Relaxed structures: HfSiO4

In HfSiO4, a fraction x of the Si atoms was replaced by Ge. Every composition used one cell of 24 atoms with 4 of these sites, and the atoms and the lattice relaxed.

Hf2SiGeO8 (P-4m2), relaxed in PBE (VASP) (doubtful):
{"group": "P-4m2", "cell": {"a": 5.918, "c": 8.39}, "sites": [["Ge", "1c", 0.5, 0.5, 0.5], ["Hf", "2g", 0, 0.5, 0.7597], ["O", "4j", 0, 0.2276, 0.8892], ["O", "4k", 0.2618, 0.5, 0.6231], ["Si", "1a", 0, 0, 0]]}

HfGeO4 (F-43m), relaxed in PBE (VASP) (doubtful):
{"group": "F-43m", "cell": {"a": 8.51}, "sites": [["Ge", "4c", 0.25, 0.25, 0.25], ["Hf", "4b", 0, 0, 0.5], ["O", "16e", 0.1312, 0.1312, 0.3688]]}
